Relaxed structures: SrS

A uniaxial stress strained SrS along [001]. Positive strain is tensile. The atoms and the rest of the lattice relaxed, so that the only stress is the imposed one.

SrS (Fm-3m), relaxed in optB86b-vdW (VASP):
{"group": "Fm-3m", "cell": {"a": 6.008}, "sites": [["S", "4b", 0, 0, 0.5], ["Sr", "4a", 0, 0, 0]]}

SrS (Fm-3m), -1% uniaxial strain along [001], relaxed in PBEsol (Quantum ESPRESSO):
{"group": "I4/mmm", "cell": {"a": 4.226, "c": 5.909}, "sites": [["S", "2b", 0, 0, 0.5], ["Sr", "2a", 0, 0, 0]]}

SrS (Fm-3m), -1% uniaxial strain along [001], relaxed in optB86b-vdW (VASP):
{"group": "I4/mmm", "cell": {"a": 4.253, "c": 5.948}, "sites": [["S", "2b", 0, 0, 0.5], ["Sr", "2a", 0, 0, 0]]}

SrS (Fm-3m), -1% uniaxial strain along [001], relaxed in LAK (VASP):
{"group": "I4/mmm", "cell": {"a": 4.303, "c": 6.016}, "sites": [["S", "2b", 0, 0, 0.5], ["Sr", "2a", 0, 0, 0]]}

SrS (Fm-3m), -1% uniaxial strain along [001], relaxed in PBE (SIESTA):
{"group": "I4/mmm", "cell": {"a": 4.304, "c": 6.017}, "sites": [["S", "2b", 0, 0, 0.5], ["Sr", "2a", 0, 0, 0]]}

SrS (Fm-3m), -0.5% uniaxial strain along [001], relaxed in PBEsol (Quantum ESPRESSO):
{"group": "I4/mmm", "cell": {"a": 4.223, "c": 5.938}, "sites": [["S", "2b", 0, 0, 0.5], ["Sr", "2a", 0, 0, 0]]}

SrS (Fm-3m), -0.5% uniaxial strain along [001], relaxed in optB86b-vdW (VASP):
{"group": "I4/mmm", "cell": {"a": 4.251, "c": 5.978}, "sites": [["S", "2b", 0, 0, 0.5], ["Sr", "2a", 0, 0, 0]]}

SrS (Fm-3m), -0.5% uniaxial strain along [001], relaxed in LAK (VASP):
{"group": "I4/mmm", "cell": {"a": 4.3, "c": 6.046}, "sites": [["S", "2b", 0, 0, 0.5], ["Sr", "2a", 0, 0, 0]]}

SrS (Fm-3m), -0.5% uniaxial strain along [001], relaxed in PBE (SIESTA):
{"group": "I4/mmm", "cell": {"a": 4.3, "c": 6.048}, "sites": [["S", "2b", 0, 0, 0.5], ["Sr", "2a", 0, 0, 0]]}

SrS (Fm-3m), +0.5% uniaxial strain along [001], relaxed in PBEsol (Quantum ESPRESSO):
{"group": "I4/mmm", "cell": {"a": 4.217, "c": 5.998}, "sites": [["S", "2b", 0, 0, 0.5], ["Sr", "2a", 0, 0, 0]]}

SrS (Fm-3m), +0.5% uniaxial strain along [001], relaxed in optB86b-vdW (VASP):
{"group": "I4/mmm", "cell": {"a": 4.245, "c": 6.038}, "sites": [["S", "2b", 0, 0, 0.5], ["Sr", "2a", 0, 0, 0]]}

SrS (Fm-3m), +0.5% uniaxial strain along [001], relaxed in LAK (VASP):
{"group": "I4/mmm", "cell": {"a": 4.293, "c": 6.107}, "sites": [["S", "2b", 0, 0, 0.5], ["Sr", "2a", 0, 0, 0]]}

SrS (Fm-3m), +0.5% uniaxial strain along [001], relaxed in PBE (SIESTA):
{"group": "I4/mmm", "cell": {"a": 4.294, "c": 6.108}, "sites": [["S", "2b", 0, 0, 0.5], ["Sr", "2a", 0, 0, 0]]}

SrS (Fm-3m), +1% uniaxial strain along [001], relaxed in PBEsol (Quantum ESPRESSO):
{"group": "I4/mmm", "cell": {"a": 4.215, "c": 6.028}, "sites": [["S", "2b", 0, 0, 0.5], ["Sr", "2a", 0, 0, 0]]}

SrS (Fm-3m), +1% uniaxial strain along [001], relaxed in optB86b-vdW (VASP):
{"group": "I4/mmm", "cell": {"a": 4.243, "c": 6.068}, "sites": [["S", "2b", 0, 0, 0.5], ["Sr", "2a", 0, 0, 0]]}

SrS (Fm-3m), +1% uniaxial strain along [001], relaxed in PBE (SIESTA):
{"group": "I4/mmm", "cell": {"a": 4.291, "c": 6.139}, "sites": [["S", "2b", 0, 0, 0.5], ["Sr", "2a", 0, 0, 0]]}

SrS (Fm-3m), +1% uniaxial strain along [001], other dimensions held, relaxed in PBEsol (Quantum ESPRESSO):
{"group": "I4/mmm", "cell": {"a": 4.22, "c": 6.028}, "sites": [["S", "2b", 0, 0, 0.5], ["Sr", "2a", 0, 0, 0]]}

SrS (Fm-3m), +1% uniaxial strain along [001], other dimensions held, relaxed in optB86b-vdW (VASP):
{"group": "I4/mmm", "cell": {"a": 4.248, "c": 6.068}, "sites": [["S", "2b", 0, 0, 0.5], ["Sr", "2a", 0, 0, 0]]}

SrS (Fm-3m), +1% uniaxial strain along [001], other dimensions held, relaxed in LAK (VASP):
{"group": "I4/mmm", "cell": {"a": 4.297, "c": 6.137}, "sites": [["S", "2b", 0, 0, 0.5], ["Sr", "2a", 0, 0, 0]]}

SrS (Fm-3m), +1% uniaxial strain along [001], other dimensions held, relaxed in PBE (SIESTA):
{"group": "I4/mmm", "cell": {"a": 4.298, "c": 6.139}, "sites": [["S", "2b", 0, 0, 0.5], ["Sr", "2a", 0, 0, 0]]}
